Relaxed structures: TaNi3AlGa

In TaNi3AlGa, every Ta atom was replaced by Ti, V or W. Each began in the structure of TaNi3AlGa, and the atoms and the lattice relaxed within its symmetry.

TaNi3AlGa (P4mm), relaxed in r2SCAN (VASP):
{"group": "P4mm", "cell": {"a": 2.851, "c": 9.259}, "sites": [["Al", "1a", 0, 0, 0.3453], ["Ga", "1a", 0, 0, 0.6581], ["Ni", "1b", 0.5, 0.5, 0.1968], ["Ni", "1b", 0.5, 0.5, 0.5011], ["Ni", "1b", 0.5, 0.5, 0.8075], ["Ta", "1a", 0, 0, 0.0021]]}

TaNi3AlGa (P4mm), relaxed in MS-PBEl (VASP):
{"group": "P4mm", "cell": {"a": 2.853, "c": 9.25}, "sites": [["Al", "1a", 0, 0, 0.3445], ["Ga", "1a", 0, 0, 0.6588], ["Ni", "1b", 0.5, 0.5, 0.1947], ["Ni", "1b", 0.5, 0.5, 0.5006], ["Ni", "1b", 0.5, 0.5, 0.8102], ["Ta", "1a", 0, 0, 0.002]]}

WNi3AlGa (P4mm), relaxed in r2SCAN (VASP):
{"group": "P4mm", "cell": {"a": 2.742, "c": 9.736}, "sites": [["Al", "1a", 0, 0, 0.3424], ["Ga", "1a", 0, 0, 0.6599], ["Ni", "1b", 0.5, 0.5, 0.1867], ["Ni", "1b", 0.5, 0.5, 0.4995], ["Ni", "1b", 0.5, 0.5, 0.8194], ["W", "1a", 0, 0, 0.003]]}

WNi3AlGa (P4mm), relaxed in MS-PBEl (VASP):
{"group": "P4mm", "cell": {"a": 2.733, "c": 9.815}, "sites": [["Al", "1a", 0, 0, 0.3419], ["Ga", "1a", 0, 0, 0.6615], ["Ni", "1b", 0.5, 0.5, 0.1828], ["Ni", "1b", 0.5, 0.5, 0.5017], ["Ni", "1b", 0.5, 0.5, 0.8208], ["W", "1a", 0, 0, 0.0021]]}

VNi3AlGa (Pmm2), held on the lattice of TaNi3AlGa, spin-polarized, relaxed in PBEsol (VASP):
{"group": "Pmm2", "cell": {"a": 2.838, "b": 2.843, "c": 9.262}, "sites": [["Al", "1a", 0, 0, 0.3357], ["Ga", "1a", 0, 0, 0.6677], ["Ni", "1d", 0.5, 0.5, 0.1731], ["Ni", "1d", 0.5, 0.5, 0.5011], ["Ni", "1d", 0.5, 0.5, 0.8314], ["V", "1a", 0, 0, 0.0018]]}
